Crystal record: Hf2In2N (R-3m)

Hf2In2N was built from Ti2In2N (R-3m) by replacing Ti by Hf.

How was it computed?
Structure relaxed by r2SCAN in our DFT code. Relaxed separately: PBEsol (our DFT code).

Computing times, on virtual CPUs of a shared AMD EPYC server
Method | k-points | One run
r2SCAN (our DFT code) | 13×13×13 | 1.9 min on 1 CPU
PBEsol (our DFT code) | 13×13×13 | 73 s on 1 CPU
TM (VASP) | 13×13×13 | not given
r2SCAN+SOC (our DFT code) | 13×13×13 | 1.8 min on 2 CPUs
HSE06 (our DFT code) | 11×11×11 | 34 s on 16 CPUs
One run is the wall time to compute the 5-atom cell from scratch, at fixed geometry with those k-points, plus any analysis of its bands, orbitals and charges, which differs between methods.

The plasma energy is the unscreened one, from the bands' slopes on the Fermi surface, which was sampled on a fine grid of its own, and not on the k-mesh. It is not the plasmon's energy, which is shifted by transitions between bands. Among metals that have been measured, Drude fits to optical data mostly come within 10% of such values for simple and noble metals. They are up to about 40% lower for transition metals and their compounds, and lower still for strongly correlated ones. The mean over directions is a root mean square. Spin-orbit coupling can matter with Hf: in tests on metals with 5d elements, it lowered the plasma energy by 5% typically and 17% at most. The resistivity is only the part that phonons cause in a perfect, ordered crystal, by the Boltzmann equation with harmonic phonons and no thermal expansion. In tests, half of 74 compounds measured 1.1 to 2 times r2SCAN's value, or 1.2 to 2.1 times PBEsol's, in part from their defects. A quarter measured more, carbides often several times as much, and a few about a third less than was computed. Spin-orbit coupling is left out, and can matter with Hf: in tests with Ta, W, Re, Ir and Pt, leaving it out put the resistivity 4 to 36% low. The mean over directions is the inverse of the mean conductivity, and is near a polycrystal's value.

Where are the atoms?
Trigonal, R-3m (No. 166, hexagonal axes), with a = 3.248 Å, c = 30.620 Å
N 3a (0, 0, 0)
Hf 6c (0, 0, 0.2927)
In 6c (0, 0, 0.4536)

What is known of its stability?
At 0 K, r2SCAN finds no imaginary vibration in a supercell of 625 atoms.

What does the calculation predict?
Method | Formation energy (eV/atom) | Volume per atom (Å³) | Resistivity from phonons at 300 K (mean over directions), in μΩ cm | Drude plasma energy (mean over directions), in eV
r2SCAN | −0.893 | 18.65 | 21.8 | 4.58
PBEsol | −0.879 | 18.26 | 20.7 | 4.44

It has no band gap in r2SCAN, and the states at the Fermi level are mainly Hf d and In p. It has none in HSE06 either.